Relaxed structures from a DFT study of interstitial Pt in AlN (P63mc)

They can include metastable forms and reference structures, such as a clean host or a free molecule. Learned potentials proposed many of the starting structures, and made any amorphous part.

A periodic cell (Al32N32Pt, charge +2, atomic moments summing to 1.7 μB), relaxed in r2SCAN:
65
Lattice="7.7677 2.6908 -4.9791 -1.5535 8.0724 -4.9791 7.7677 2.6908 4.9791" pbc="T T T"
N 4.673 9.871 -8.049
N 7.797 9.852 -8.036
Al 3.137 8.981 -7.455
Al 6.223 9.022 -7.435
N 3.127 8.949 -5.564
N 6.224 9.025 -5.558
N 9.344 9.016 -5.553
N 10.879 11.656 -5.572
N 4.639 6.248 -5.543
N 7.792 6.234 -5.433
Al 7.79 4.284 -5.148
Al 6.147 7.233 -5.146
Al 9.44 7.223 -5.142
Al 4.683 4.464 -4.954
Al 4.651 9.89 -4.996
Al 7.785 9.889 -4.991
Al 10.9 9.888 -4.981
Al 12.397 12.538 -4.955
Al 0.035 7.166 -4.932
Al 3.135 7.178 -4.943
Al 7.79 6.116 -3.494
N 7.793 4.346 -3.228
N 6.179 7.193 -3.196
N 9.395 7.186 -3.194
N 4.705 4.488 -3.063
N 10.876 4.482 -3.063
N 3.136 7.179 -3.061
N 12.425 7.186 -3.066
N 4.617 9.891 -3.107
N 7.785 9.875 -3.097
N 10.926 9.898 -3.089
N 1.642 4.499 -2.875
N 13.952 9.887 -2.875
Al 9.409 9.047 -2.552
Al 6.148 9.065 -2.558
Al 6.249 3.59 -2.488
Al 9.336 3.584 -2.485
Al 4.68 6.268 -2.467
Al 10.892 6.261 -2.466
Al 3.102 8.97 -2.482
Al 3.203 3.556 -2.44
Al 1.59 6.321 -2.448
Al 12.399 8.945 -2.435
Pt 7.772 7.474 -1.666
N 1.636 0.836 -0.614
N 3.186 3.555 -0.568
N 6.252 3.608 -0.588
N 9.326 3.605 -0.587
N 13.95 6.22 -0.619
N 4.685 6.283 -0.561
N 10.889 6.275 -0.56
N 6.219 8.949 -0.56
N 9.352 8.92 -0.56
Al 3.142 1.774 0.025
Al 4.702 4.486 0.021
Al 10.888 4.478 0.004
N 7.788 6.275 0.032
Al 7.789 4.432 0.086
Al 9.454 7.148 0.234
Al 6.126 7.155 0.236
N 10.908 4.484 1.899
N 7.785 4.434 2.012
Al 7.795 6.266 2.435
Al 6.18 3.58 2.489
Al 9.384 3.579 2.493

A periodic cell (Al32N32Pt, charge +2), relaxed in r2SCAN:
65
Lattice="7.7677 2.6908 -4.9791 -1.5535 8.0724 -4.9791 7.7677 2.6908 4.9791" pbc="T T T"
N 4.655 9.865 -8.036
N 7.811 9.854 -8.037
Al 3.123 8.97 -7.447
Al 6.228 9.047 -7.438
N 3.143 8.99 -5.556
N 6.238 9.049 -5.565
N 9.336 9.033 -5.557
N 10.867 11.668 -5.553
N 7.791 6.23 -5.522
N 4.652 6.279 -5.528
Al 7.792 4.234 -5.294
Al 9.41 7.241 -5.196
Al 6.174 7.259 -5.195
Al 4.687 4.492 -4.952
Al 4.669 9.897 -4.976
Al 7.788 9.903 -4.966
Al 10.871 9.901 -4.95
Al 0.045 7.167 -4.942
Al 3.142 7.225 -4.94
Al 12.385 12.571 -4.945
Al 7.782 6.016 -3.666
N 7.793 4.261 -3.35
N 6.296 7.189 -3.167
N 9.273 7.173 -3.161
N 4.718 4.505 -3.055
N 10.88 4.491 -3.055
N 3.165 7.198 -3.053
N 12.402 7.189 -3.07
N 4.668 9.851 -3.088
N 7.791 9.872 -3.083
N 10.869 9.864 -3.056
N 1.656 4.522 -2.881
N 13.929 9.906 -2.886
Al 6.261 3.587 -2.498
Al 9.328 3.585 -2.504
Al 4.702 6.284 -2.46
Al 10.868 6.266 -2.462
Al 3.124 8.981 -2.465
Al 6.236 9.022 -2.48
Al 9.321 8.996 -2.467
Al 3.208 3.568 -2.439
Al 1.605 6.348 -2.448
Al 12.377 8.952 -2.431
Pt 7.778 6.854 -1.634
N 1.677 0.837 -0.634
N 3.176 3.582 -0.556
N 6.258 3.631 -0.578
N 9.315 3.626 -0.585
N 13.904 6.231 -0.639
N 4.677 6.32 -0.55
N 10.883 6.311 -0.556
N 6.201 9.018 -0.54
N 9.381 8.983 -0.538
Al 3.149 1.79 0.028
Al 4.699 4.515 0.02
Al 10.883 4.507 0.004
Al 7.789 4.402 0.149
N 7.79 6.287 0.177
Al 6.066 7.296 0.221
Al 9.503 7.277 0.224
N 10.91 4.503 1.896
N 7.779 4.4 2.073
Al 7.791 6.272 2.341
Al 6.154 3.548 2.483
Al 9.411 3.561 2.485

A periodic cell (Al32N32Pt, charge +1, atomic moments summing to 0.8 μB), relaxed in r2SCAN:
65
Lattice="7.7677 2.6908 -4.9791 -1.5535 8.0724 -4.9791 7.7677 2.6908 4.9791" pbc="T T T"
N 7.811 9.907 -8.038
N 4.76 9.93 -7.861
Al 6.3 8.971 -7.427
Pt 10.846 12.275 -6.576
N 4.764 6.24 -5.606
N 7.79 6.314 -5.554
N 6.282 8.974 -5.551
N 9.355 9.026 -5.554
N 3.117 8.95 -5.511
Al 3.116 6.974 -5.28
Al 4.755 9.951 -5.179
Al 0.006 7.204 -4.955
Al 6.242 7.19 -4.954
Al 9.318 7.222 -4.971
Al 7.794 9.913 -4.961
Al 4.684 4.492 -4.943
Al 7.781 4.543 -4.94
Al 10.883 9.811 -4.821
Al 12.56 12.642 -4.773
N 10.877 11.661 -4.73
Al 3.112 8.765 -3.63
N 3.119 6.989 -3.34
N 10.885 4.519 -3.222
N 4.657 9.884 -3.218
N 1.525 4.512 -3.053
N 4.682 4.495 -3.058
N 7.803 4.527 -3.053
N 6.209 7.199 -3.057
N 9.316 7.178 -3.082
N 12.435 7.191 -3.083
N 7.742 9.892 -3.072
N 13.998 9.9 -3.087
N 10.876 9.789 -2.885
Al 10.882 11.68 -2.66
Al -0.003 3.603 -2.467
Al 9.354 3.621 -2.47
Al 3.097 3.681 -2.464
Al 6.248 3.672 -2.454
Al 1.587 6.307 -2.496
Al 4.651 6.3 -2.504
Al 7.771 6.306 -2.465
Al 10.884 6.313 -2.48
Al 9.254 8.945 -2.486
Al 6.185 8.986 -2.476
Al 12.503 8.951 -2.487
N 1.515 0.909 -0.566
N 9.311 3.642 -0.552
N 3.112 3.686 -0.593
N 6.212 3.673 -0.586
N 4.638 6.33 -0.584
N 7.746 6.304 -0.573
N 9.232 8.945 -0.628
N 6.213 9.014 -0.561
N 10.837 6.349 -0.529
N 14.023 6.31 -0.53
Al 3.035 1.891 -0.205
Al 4.664 4.532 0.012
Al 7.747 4.533 0.031
Al 6.206 7.215 0
Al 9.265 7.208 0.039
Al 10.741 4.588 0.208
N 7.734 4.502 1.924
N 10.79 4.552 2.098
Al 6.192 3.595 2.512
Al 9.251 3.59 2.538

A periodic cell (Al32N32Pt), relaxed in r2SCAN:
65
Lattice="7.7677 2.6908 -4.9791 -1.5535 8.0724 -4.9791 7.7677 2.6908 4.9791" pbc="T T T"
N 4.74 9.736 -8.268
N 7.791 9.855 -8.009
Al 6.226 8.966 -7.45
Al 3.178 9.05 -7.43
N 7.762 6.359 -5.562
N 10.812 11.633 -5.555
N 4.664 6.323 -5.523
N 3.147 8.961 -5.496
N 6.2 8.968 -5.528
N 9.311 8.981 -5.516
Al 7.946 4.558 -5.213
Al 12.459 12.388 -5.192
Al 7.754 9.87 -4.958
Al 0.046 7.149 -4.929
Al 3.11 7.165 -4.919
Al 6.212 7.17 -4.926
Al 9.274 7.212 -4.895
Al 10.832 9.897 -4.897
Al 4.682 9.788 -4.786
Al 6.424 3.526 -3.538
N 4.613 4.493 -3.255
N 7.947 4.524 -3.297
N 7.784 9.846 -3.068
N 1.577 4.488 -3.041
N 10.905 4.47 -3.034
N 3.118 7.133 -3.029
N 6.23 7.115 -3.034
N 9.293 7.186 -3.009
N 10.864 9.906 -3.007
N 14.002 9.851 -3.036
N 4.687 9.733 -2.85
N 12.35 7.228 -2.817
Al 9.335 3.583 -2.476
Al 7.767 6.202 -2.462
Al 0.029 3.64 -2.442
Al 3.12 3.571 -2.44
Al 4.678 6.229 -2.43
Al 10.81 6.247 -2.426
Al 1.572 6.263 -2.433
Al 3.08 8.903 -2.436
Al 6.295 8.891 -2.442
Al 9.337 8.972 -2.43
Al 12.421 9.05 -2.406
Pt 5.531 3.679 -1.544
N 1.672 0.836 -0.589
N 9.3 3.593 -0.558
N 10.825 6.239 -0.563
N 6.324 8.898 -0.583
N 3.031 3.606 -0.456
N 7.774 6.223 -0.54
N 4.619 6.337 -0.48
N 14.044 6.252 -0.49
N 9.35 8.945 -0.54
Al 12.368 7.194 -0.177
Al 10.868 4.477 0.042
Al 9.318 7.162 0.044
Al 3.148 1.794 0.059
Al 6.233 7.141 0.054
Al 7.832 4.497 0.182
N 6.262 3.561 0.308
Al 4.528 4.606 0.293
N 10.906 4.481 1.928
N 7.881 4.517 2.124
Al 6.239 3.562 2.319
Al 9.417 3.54 2.529

A periodic cell (Al32N32Pt, charge -1, atomic moments summing to 0.7 μB), relaxed in r2SCAN:
65
Lattice="7.7677 2.6908 -4.9791 -1.5535 8.0724 -4.9791 7.7677 2.6908 4.9791" pbc="T T T"
N 4.797 9.898 -8.303
N 7.786 9.846 -8.058
Al 6.206 8.958 -7.507
Pt 2.459 8.629 -6.477
N 4.682 6.264 -5.561
N 7.782 6.285 -5.562
N 9.283 8.926 -5.62
N 6.207 8.963 -5.592
N 10.926 11.644 -5.529
Al 10.931 9.711 -5.267
Al 12.596 12.612 -5.238
Al 0.048 7.16 -4.963
Al 6.226 7.176 -5.001
Al 9.321 7.189 -4.959
Al 7.782 9.842 -5.003
Al 7.746 4.515 -4.946
Al 3.156 7.095 -4.812
Al 4.769 9.886 -4.814
N 3.213 9.018 -4.598
Al 10.968 11.652 -3.544
N 10.996 9.69 -3.404
N 1.572 4.444 -3.065
N 4.693 4.428 -3.088
N 7.742 4.498 -3.062
N 6.251 7.156 -3.11
N 9.327 7.228 -3.071
N 12.485 7.152 -3.093
N 7.795 9.842 -3.132
N 14.026 9.844 -3.073
N 10.788 4.544 -2.87
N 3.148 7.042 -2.88
N 4.82 9.913 -2.856
Al 3.154 8.969 -2.682
Al 3.135 3.539 -2.504
Al 6.228 3.513 -2.511
Al 0.041 3.56 -2.477
Al 9.26 3.556 -2.498
Al 1.529 6.214 -2.498
Al 4.761 6.197 -2.497
Al 7.81 6.283 -2.481
Al 10.883 6.367 -2.489
Al 6.332 8.924 -2.483
Al 12.452 8.967 -2.519
Al 9.413 9.088 -2.487
N 6.247 3.524 -0.591
N 9.278 3.529 -0.638
N 3.109 3.596 -0.562
N 4.797 6.193 -0.647
N 7.812 6.231 -0.588
N 13.994 6.35 -0.614
N 10.9 6.352 -0.638
N 6.331 8.895 -0.619
N 1.488 0.904 -0.499
N 9.343 8.896 -0.505
Al 10.803 4.533 -0.282
Al 4.705 4.438 -0.002
Al 7.792 4.452 0.007
Al 6.276 7.133 0.007
Al 9.34 7.13 0.028
Al 12.443 7.164 -0.001
Al 3.055 1.858 0.194
N 10.811 4.599 1.585
N 7.835 4.476 1.9
Al 6.284 3.641 2.508
Al 9.45 3.562 2.479

A periodic cell (Al32N32Pt, charge -2), relaxed in r2SCAN:
65
Lattice="7.7677 2.6908 -4.9791 -1.5535 8.0724 -4.9791 7.7677 2.6908 4.9791" pbc="T T T"
N 7.508 9.865 -8.457
N 4.668 9.868 -8.002
Al 6.246 8.973 -7.466
Al 3.117 9.034 -7.443
Pt 9.305 9.716 -6.382
N 4.803 6.173 -5.611
N 3.091 9.031 -5.597
N 7.822 6.278 -5.527
N 6.184 8.958 -5.501
N 10.924 11.674 -5.42
Al 3.263 7.194 -5.276
Al 4.713 4.44 -4.931
Al 7.796 4.467 -4.921
Al 6.253 7.147 -4.946
Al 4.613 9.85 -4.92
Al 12.461 12.547 -4.909
Al 9.333 7.076 -4.751
Al 7.673 9.87 -4.732
Al 10.94 9.853 -4.735
N 9.308 8.839 -4.464
Al 1.544 6.32 -3.474
N 3.373 7.161 -3.445
N 1.565 4.4 -3.275
N 10.886 4.483 -3.119
N 6.26 7.114 -3.063
N 12.433 7.142 -3.074
N 14.019 9.864 -3.056
N 4.688 4.448 -3.033
N 7.801 4.408 -3.029
N 4.575 9.83 -3.038
N 9.336 6.982 -2.786
N 7.627 9.91 -2.8
N 10.999 9.899 -2.801
Al 9.319 8.906 -2.602
Al 9.448 3.391 -2.478
Al 0.052 3.63 -2.472
Al 3.077 3.624 -2.493
Al 4.651 6.256 -2.496
Al 2.969 8.761 -2.465
Al 6.087 8.894 -2.477
Al 12.537 8.908 -2.466
Al 6.247 3.559 -2.436
Al 7.744 6.162 -2.419
Al 10.945 6.181 -2.433
N 1.559 0.974 -0.625
N 3.076 3.605 -0.579
N 7.691 6.233 -0.563
N 10.973 6.212 -0.565
N 6.103 8.874 -0.645
N 6.188 3.568 -0.542
N 14.031 6.249 -0.547
N 4.652 6.258 -0.54
N 9.334 8.94 -0.534
N 9.247 3.639 -0.427
Al 7.632 9.894 -0.329
Al 9.335 7.027 -0.192
Al 3.104 1.798 0.001
Al 4.635 4.466 0.015
Al 6.203 7.162 0.031
Al 10.882 4.441 0.055
Al 7.702 4.489 0.073
N 10.866 4.494 1.939
N 7.704 4.511 1.957
Al 6.202 3.537 2.537
Al 9.282 3.668 2.504

A periodic cell (Al32N32Pt, charge +4), relaxed in r2SCAN:
65
Lattice="7.7677 2.6908 -4.9791 -1.5535 8.0724 -4.9791 7.7677 2.6908 4.9791" pbc="T T T"
N 4.707 9.857 -8.069
N 7.806 9.841 -8.007
Al 3.158 8.994 -7.463
Al 6.236 8.989 -7.426
N 3.105 8.937 -5.575
N 10.896 11.651 -5.593
N 4.657 6.247 -5.523
N 6.207 9.004 -5.529
N 9.356 8.999 -5.516
N 7.79 6.232 -5.366
Al 7.785 4.29 -5.075
Al 6.159 7.223 -5.094
Al 9.426 7.214 -5.094
Al 3.148 7.177 -4.953
Al 4.62 9.901 -5.024
Al 7.777 9.86 -5.003
Al 10.936 9.892 -5.011
Al 12.395 12.542 -4.972
Al 4.688 4.446 -4.949
Al 0.036 7.212 -4.878
Al 7.791 6.104 -3.378
N 7.793 4.346 -3.163
N 4.699 4.468 -3.063
N 10.842 4.482 -3.061
N 3.127 7.16 -3.073
N 6.229 7.193 -3.08
N 9.338 7.193 -3.072
N 12.397 7.197 -3.055
N 4.538 9.931 -3.142
N 11.023 9.932 -3.121
N 7.78 9.771 -3.038
N 1.608 4.466 -2.907
N 14.016 9.854 -2.909
Al 6.005 9.095 -2.637
Al 9.554 9.09 -2.644
Al 6.238 3.574 -2.483
Al 3.059 8.968 -2.497
Al 3.184 3.541 -2.44
Al 0.041 3.557 -2.42
Al 9.338 3.568 -2.448
Al 4.664 6.23 -2.442
Al 10.904 6.24 -2.421
Al 1.592 6.285 -2.434
Al 12.455 8.948 -2.431
Pt 7.783 7.882 -1.756
N 1.607 0.843 -0.608
N 6.233 3.61 -0.595
N 13.978 6.221 -0.632
N 4.692 6.266 -0.564
N 6.281 8.891 -0.606
N 9.298 8.878 -0.614
N 3.155 3.559 -0.55
N 9.332 3.579 -0.546
N 10.898 6.254 -0.539
N 7.793 6.36 -0.331
Al 3.124 1.776 0.027
Al 4.683 4.477 0.028
Al 7.781 4.473 0.001
Al 10.903 4.458 0.019
Al 6.149 7.109 0.209
Al 9.443 7.103 0.212
N 7.785 4.473 1.937
N 10.907 4.451 1.911
Al 6.174 3.616 2.467
Al 9.363 3.586 2.501

A periodic cell (Al32N32Pt, charge +2), relaxed in r2SCAN:
65
Lattice="7.7677 2.6908 -4.9791 -1.5535 8.0724 -4.9791 7.7677 2.6908 4.9791" pbc="T T T"
N 4.688 9.945 -8.025
N 7.787 9.876 -8.011
Al 3.089 8.966 -7.417
Al 6.246 9.008 -7.391
N 7.838 6.359 -5.575
N 4.689 6.322 -5.494
N 3.153 8.907 -5.48
N 6.224 8.959 -5.496
N 9.344 8.991 -5.531
N 10.852 11.641 -5.51
Al 7.974 4.576 -5.171
Al 12.446 12.477 -5.142
Al 3.111 7.13 -4.896
Al 0.049 7.165 -4.922
Al 6.258 7.168 -4.913
Al 9.36 7.236 -4.946
Al 7.774 9.857 -4.937
Al 10.879 9.872 -4.922
Al 4.704 9.726 -4.737
Al 6.362 3.732 -3.533
N 4.582 4.481 -3.263
N 7.92 4.56 -3.24
N 1.522 4.507 -3.072
N 9.35 7.181 -3.064
N 10.912 4.473 -3.037
N 3.119 7.136 -3.01
N 6.24 7.122 -3.021
N 7.782 9.83 -3.043
N 10.889 9.888 -3.031
N 13.971 9.904 -3.029
N 12.392 7.225 -2.773
N 4.691 9.748 -2.836
Al 3.012 3.555 -2.604
Al -0.007 3.641 -2.464
Al 9.33 3.589 -2.474
Al 7.802 6.256 -2.468
Al 4.675 6.248 -2.441
Al 10.826 6.238 -2.425
Al 1.559 6.28 -2.443
Al 3.091 8.908 -2.411
Al 6.287 8.897 -2.402
Al 9.35 8.965 -2.448
Al 12.433 9.066 -2.375
Pt 5.25 3.271 -1.624
N 1.674 0.868 -0.591
N 3.264 3.618 -0.569
N 9.294 3.569 -0.573
N 7.76 6.226 -0.559
N 10.805 6.221 -0.563
N 9.344 8.941 -0.556
N 4.674 6.274 -0.512
N 14.05 6.295 -0.463
N 6.278 8.939 -0.514
Al 12.34 7.191 -0.251
Al 10.849 4.446 0.021
Al 9.29 7.164 0.017
Al 3.183 1.754 0.064
Al 7.82 4.478 0.128
Al 6.239 7.16 0.057
N 6.221 3.525 0.188
Al 4.661 4.628 0.355
N 10.853 4.444 1.896
N 7.833 4.515 2.059
Al 6.251 3.549 2.371
Al 9.366 3.532 2.516

A periodic cell (Al32N32Pt, charge -2), relaxed in r2SCAN:
65
Lattice="7.7677 2.6908 -4.9791 -1.5535 8.0724 -4.9791 7.7677 2.6908 4.9791" pbc="T T T"
N 4.749 9.872 -8.293
N 7.765 9.847 -8.054
Al 6.178 8.953 -7.51
Pt 2.449 8.583 -6.413
N 4.683 6.27 -5.557
N 7.783 6.285 -5.561
N 9.27 8.926 -5.637
N 6.195 8.961 -5.596
N 10.914 11.637 -5.551
Al 10.947 9.696 -5.318
Al 12.571 12.594 -5.213
Al 0.048 7.167 -4.959
Al 6.229 7.18 -5.004
Al 9.322 7.2 -4.958
Al 7.774 9.84 -5.016
Al 7.74 4.515 -4.943
Al 3.158 7.099 -4.779
Al 4.765 9.883 -4.79
N 3.223 9.03 -4.507
N 11.031 9.612 -3.489
Al 10.853 11.615 -3.511
N 7.784 9.834 -3.158
N 4.689 4.431 -3.094
N 1.565 4.453 -3.061
N 7.723 4.499 -3.059
N 12.51 7.14 -3.098
N 6.256 7.163 -3.114
N 9.32 7.243 -3.076
N 14.035 9.837 -3.071
N 10.772 4.559 -2.844
N 3.152 7.031 -2.849
N 4.845 9.923 -2.822
Al 3.168 8.98 -2.644
Al 0.05 3.55 -2.476
Al 3.129 3.536 -2.521
Al 6.211 3.495 -2.511
Al 9.243 3.558 -2.507
Al 1.514 6.214 -2.505
Al 4.778 6.193 -2.505
Al 7.816 6.289 -2.482
Al 10.882 6.396 -2.51
Al 6.344 8.931 -2.472
Al 12.453 8.962 -2.535
Al 9.443 9.167 -2.502
N 9.268 3.521 -0.657
N 4.834 6.183 -0.673
N 10.909 6.392 -0.677
N 6.252 3.517 -0.587
N 3.113 3.596 -0.56
N 7.824 6.225 -0.587
N 13.992 6.342 -0.6
N 6.331 8.893 -0.604
N 1.482 0.911 -0.468
N 9.338 8.892 -0.475
Al 10.794 4.56 -0.349
Al 4.716 4.441 -0.003
Al 7.804 4.445 0.021
Al 6.288 7.128 0.01
Al 9.352 7.125 0.031
Al 12.444 7.165 -0.006
Al 3.067 1.851 0.211
N 10.756 4.682 1.478
N 7.856 4.469 1.912
Al 6.31 3.641 2.522
Al 9.557 3.552 2.468

A periodic cell (Al32N32Pt, charge -3, atomic moments summing to 0.5 μB), relaxed in r2SCAN:
65
Lattice="7.7677 2.6908 -4.9791 -1.5535 8.0724 -4.9791 7.7677 2.6908 4.9791" pbc="T T T"
N 4.738 9.858 -8.301
N 7.75 9.819 -8.048
Al 6.159 8.945 -7.491
Pt 2.542 8.668 -6.441
N 9.241 8.934 -5.664
N 6.189 8.961 -5.571
N 10.933 11.637 -5.617
N 4.715 6.238 -5.495
N 7.788 6.285 -5.542
Al 10.947 9.683 -5.416
Al 12.577 12.585 -5.212
Al 6.237 7.177 -4.981
Al 7.776 9.856 -5.004
Al 7.728 4.511 -4.928
Al 0.041 7.151 -4.943
Al 9.31 7.24 -4.927
Al 3.157 7.102 -4.819
Al 4.753 9.884 -4.774
N 3.202 9.034 -4.483
N 11.008 9.604 -3.593
Al 10.793 11.591 -3.596
N 4.668 4.385 -3.074
N 6.265 7.172 -3.098
N 12.524 7.184 -3.074
N 14.026 9.835 -3.054
N 7.817 9.868 -3.131
N 1.597 4.405 -3.037
N 7.694 4.504 -3.047
N 9.3 7.274 -3.048
N 10.762 4.567 -2.821
N 3.152 7.019 -2.839
N 4.86 9.933 -2.828
Al 3.18 8.977 -2.644
Al 3.151 3.381 -2.465
Al 0.056 3.546 -2.459
Al 6.189 3.472 -2.49
Al 9.219 3.541 -2.546
Al 1.509 6.182 -2.527
Al 4.785 6.165 -2.531
Al 7.815 6.294 -2.457
Al 10.884 6.432 -2.544
Al 6.368 8.948 -2.47
Al 12.393 9.029 -2.498
Al 9.491 9.219 -2.468
N 9.235 3.503 -0.704
N 4.86 6.184 -0.7
N 10.915 6.416 -0.716
N 6.249 3.521 -0.562
N 7.831 6.221 -0.564
N 13.995 6.33 -0.596
N 6.331 8.887 -0.606
N 3.104 3.672 -0.462
Al 10.781 4.559 -0.504
N 1.465 0.888 -0.407
N 9.327 8.882 -0.427
Al 7.818 4.439 0.036
Al 4.72 4.475 0.025
Al 6.289 7.126 0.021
Al 12.44 7.135 0.014
Al 9.373 7.104 0.056
Al 3.051 1.873 0.175
N 10.734 4.645 1.306
N 7.868 4.471 1.928
Al 9.627 3.599 2.486
Al 6.314 3.655 2.528

A periodic cell (Al32N32Pt, charge +3, atomic moments summing to 0.8 μB), relaxed in r2SCAN:
65
Lattice="7.7677 2.6908 -4.9791 -1.5535 8.0724 -4.9791 7.7677 2.6908 4.9791" pbc="T T T"
N 7.8 9.88 -8.035
N 4.715 9.882 -7.859
Al 3.119 8.964 -7.465
Al 6.289 8.958 -7.411
N 4.713 6.238 -5.588
N 7.754 6.257 -5.573
N 9.329 8.993 -5.567
N 6.255 8.959 -5.526
N 3.111 8.94 -5.396
Al 3.109 6.999 -5.115
Al 4.743 9.926 -5.121
N 10.88 11.665 -5.06
Al 7.773 4.485 -4.958
Al 6.224 7.174 -4.952
Al 9.273 7.211 -5.009
Al 7.784 9.877 -4.95
Al 4.68 4.519 -4.902
Al 0.009 7.156 -4.943
Al 10.875 9.83 -4.915
Al 12.524 12.492 -4.746
Al 3.107 8.818 -3.425
N 3.115 7.058 -3.194
N 1.575 4.493 -3.088
N 7.773 4.492 -3.075
N 10.868 4.523 -3.113
N 6.189 7.193 -3.065
N 9.228 7.232 -3.124
N 12.429 7.246 -3.13
N 4.664 9.897 -3.106
N 7.731 9.899 -3.056
N 14.008 9.886 -3.074
N 4.68 4.483 -3.041
N 10.866 9.847 -2.979
Al 10.767 6.446 -2.648
Al 0.025 3.624 -2.487
Al 9.319 3.579 -2.45
Al 1.571 6.284 -2.483
Al 4.663 6.293 -2.473
Al 7.73 6.292 -2.492
Al 9.263 8.991 -2.492
Al 12.469 9.008 -2.486
Al 3.108 3.638 -2.447
Al 6.237 3.628 -2.438
Al 6.217 8.961 -2.437
Pt 12.425 5.059 -1.713
N 6.228 3.644 -0.551
N 9.334 3.597 -0.56
N 3.094 3.65 -0.559
N 10.926 6.212 -0.602
N 13.94 6.194 -0.604
N 4.655 6.315 -0.588
N 7.769 6.283 -0.606
N 9.288 8.915 -0.617
N 1.525 0.879 -0.544
N 6.218 8.974 -0.547
Al 3.035 1.863 -0.144
Al 4.661 4.538 -0.04
Al 7.8 4.523 -0.016
Al 6.222 7.178 0.008
Al 9.286 7.156 0.004
Al 10.796 4.428 0.231
N 7.842 4.547 1.877
N 10.852 4.507 2.099
Al 6.313 3.74 2.335
Al 9.295 3.581 2.553

A periodic cell (Al78N78Pt, charge +4), relaxed in r2SCAN:
157
Lattice="10.8748 2.6908 4.9791 6.2141 5.3816 -9.9581 -1.5535 8.0724 9.9581" pbc="T T T"
Al 7.77 6.253 -7.441
N 10.897 6.268 -5.557
N 4.634 6.262 -5.549
N 7.764 6.245 -5.382
Al 6.124 7.23 -5.117
Al 9.406 7.227 -5.116
Al 4.64 4.459 -4.965
Al 12.454 7.176 -4.973
Al 7.761 6.107 -3.408
N 7.757 4.351 -3.176
N 4.661 4.483 -3.065
N 6.2 7.202 -3.095
N 9.32 7.202 -3.093
N 12.409 7.178 -3.068
N 15.523 7.166 -3.078
N 11.015 9.945 -3.131
N 14.008 9.866 -3.065
N 7.76 9.788 -3.048
Al 5.977 9.118 -2.662
Al 9.541 9.115 -2.659
Al 3.105 3.57 -2.455
Al 6.189 3.555 -2.478
Al 13.974 6.266 -2.478
Al 15.525 8.947 -2.486
Al 12.49 8.963 -2.48
Al 4.612 6.242 -2.439
Al 10.91 6.245 -2.435
Pt 7.759 7.885 -1.784
N 6.261 8.9 -0.653
N 6.214 3.604 -0.589
N 4.645 6.274 -0.56
N 10.88 6.272 -0.556
N 13.97 6.27 -0.579
N 9.26 8.898 -0.648
N 12.413 8.952 -0.584
N 4.666 11.644 -0.581
N 10.849 11.64 -0.595
N 13.946 11.649 -0.593
N 7.755 11.655 -0.556
N 1.552 0.888 -0.54
N 3.106 3.58 -0.548
N 7.763 6.378 -0.361
Al 3.1 1.79 0.043
Al 1.556 4.487 0.036
Al 4.655 4.47 0.028
Al 7.764 4.478 -0.013
Al 10.878 4.467 0.034
Al 3.075 7.169 0.024
Al 12.443 7.161 0.037
Al 4.597 9.873 0.002
Al 10.916 9.88 0.013
Al 13.957 9.868 0.012
Al 6.198 12.562 0.038
Al 9.323 12.568 0.017
Al 7.762 9.927 0.085
Al 6.108 7.122 0.179
Al 9.42 7.117 0.187
N 15.379 12.646 1.843
N 1.556 4.493 1.944
N 4.668 4.498 1.926
N 7.769 4.523 1.889
N 10.878 4.485 1.931
N 3.095 7.173 1.916
N 12.433 7.167 1.932
N 4.669 9.837 1.873
N 7.769 9.84 1.924
N 10.854 9.851 1.888
N 13.98 9.866 1.912
N 9.314 12.553 1.906
N 12.381 12.562 1.896
N 0.013 1.784 1.992
N 3.098 1.788 1.985
N 6.19 7.187 2.003
N 9.356 7.175 2.015
N 6.208 12.539 1.958
Al 3.117 3.612 2.485
Al 6.23 3.596 2.486
Al 9.314 3.615 2.511
Al 1.543 6.292 2.515
Al 4.629 6.286 2.541
Al 7.768 6.285 2.547
Al 3.091 8.96 2.504
Al 12.418 8.955 2.51
Al 4.626 11.629 2.471
Al 7.789 11.644 2.493
Al 10.856 11.655 2.501
Al 13.898 11.661 2.488
Al 9.346 14.342 2.486
Al 12.413 14.359 2.49
Al 10.908 6.257 2.575
Al 6.202 8.977 2.552
Al 9.331 8.967 2.561
N -0.032 3.629 4.416
N 3.129 3.628 4.417
N 6.243 3.582 4.383
N 9.333 3.589 4.416
N 1.542 6.277 4.432
N 4.653 6.306 4.417
N 7.767 6.279 4.431
N 3.089 8.957 4.401
N 6.211 8.989 4.425
N 9.33 8.962 4.433
N 12.418 8.963 4.403
N 4.607 11.608 4.359
N 7.81 11.62 4.369
N 10.877 11.648 4.395
N 13.976 11.646 4.379
N 12.431 14.341 4.391
N 10.886 6.263 4.463
Al 1.547 4.493 4.926
Al 4.734 4.528 4.928
Al 6.205 12.339 4.865
Al 7.784 4.486 4.998
Al 10.878 4.474 5.031
Al 3.095 7.18 5.006
Al 6.219 7.191 4.999
Al 9.325 7.17 5.013
Al 4.629 9.83 5.008
Al 7.783 9.841 5.013
Al 1.543 9.859 5.001
Al 10.877 9.864 5.013
Al 9.337 12.539 4.992
Al 12.418 12.554 4.989
Al 13.968 15.247 4.983
N -0.01 7.159 6.905
N 3.091 7.152 6.909
N 6.226 7.203 6.89
N 9.316 7.183 6.913
N 4.637 9.845 6.9
N 1.545 9.857 6.904
N 7.77 9.867 6.896
N 10.875 9.873 6.904
N 9.31 12.565 6.888
N 12.423 12.555 6.885
Al 1.539 6.312 7.52
Al 4.691 6.337 7.472
Al 7.759 6.281 7.466
Al 10.865 6.303 7.461
Al -0.003 8.969 7.506
Al 3.088 8.964 7.499
Al 6.215 8.983 7.482
Al 9.318 8.984 7.478
Al 7.781 11.641 7.479
Al 10.875 11.66 7.489
N 3.094 8.971 9.4
N 6.202 8.975 9.379
N 9.301 9.007 9.372
N 7.758 11.687 9.365
N 10.867 11.662 9.387
Al 9.238 7.229 9.896
Al 6.19 7.185 9.96
Al 4.656 9.872 9.965
Al 7.743 9.89 9.966
Al 10.858 9.876 9.975
N 4.654 9.88 11.86
N 7.734 9.908 11.866
Al 9.268 9.036 12.455
